Crystal record: Hf4ZrS10 (P-3m1)

The starting structure is that of HfS2 (P-3m1), with 1/5 of the Hf replaced by Zr in one ordered arrangement.

How was it computed?
We optimised the atoms and lattice with plane-wave rev-vdW-DF2 in VASP, keeping the symmetry. We then ran the hybrid HSE06 (VASP) and the hybrid PBE0-1/3 (VASP) on the result.

Computing times, on virtual CPUs of a shared Intel Xeon server
Method | k-points | One run
rev-vdW-DF2 (VASP) | 11×11×1 | 1.9 min on 6 CPUs
TASK (VASP) | 11×11×1 | 8.8 min on 1 CPU
PBE0-1/3 (VASP) | 6×6×1 | 11 min on 16 CPUs
HSE06 (VASP) | 10×10×1 | 34 min on 16 CPUs
One run is the wall time to compute the 15-atom cell from scratch, at fixed geometry with those k-points, plus any analysis of its bands, orbitals and charges, which differs between methods. HSE06 (VASP) takes its exact exchange from every second k-point along each axis.

The formation energy's elemental references include the S8 molecule. PBE0-1/3 is a global hybrid on PBE, with a third of exact exchange in place of PBE0's quarter. PBE0-1/3 typically makes a semiconductor's gap 1.1 eV too wide.

Where are the atoms?
The crystal is trigonal (P-3m1). Its primitive cell in POSCAR format:
Hf4ZrS10
1.0
3.621 0 0
-1.8105 3.1359 0
0 0 29.1118
S Zr Hf
10 1 4
Direct
0.6667 0.3333 0.7501
0.3333 0.6667 0.6498
0.6667 0.3333 0.9493
0.3333 0.6667 0.8497
0.6667 0.3333 0.1503
0.3333 0.6667 0.0507
0.6667 0.3333 0.3502
0.3333 0.6667 0.2499
0.6667 0.3333 0.5502
0.3333 0.6667 0.4498
0 0 0
0 0 0.6
0 0 0.7999
0 0 0.2001
0 0 0.4

Hf has 6 S at 2.54 Å; Zr has 6 S at 2.56 Å.

What does the calculation predict?
Property | Method and value
Band gap (eV) | rev-vdW-DF2 gives 0.80, HSE06 gives 1.62, PBE0-1/3 gives 2.79
Formation energy (eV/atom) | rev-vdW-DF2 gives −1.726
Volume per atom (Å³) | rev-vdW-DF2 gives 22.04

In rev-vdW-DF2 the gap is indirect; the valence edge is mainly S p; the conduction edge is mainly Zr d.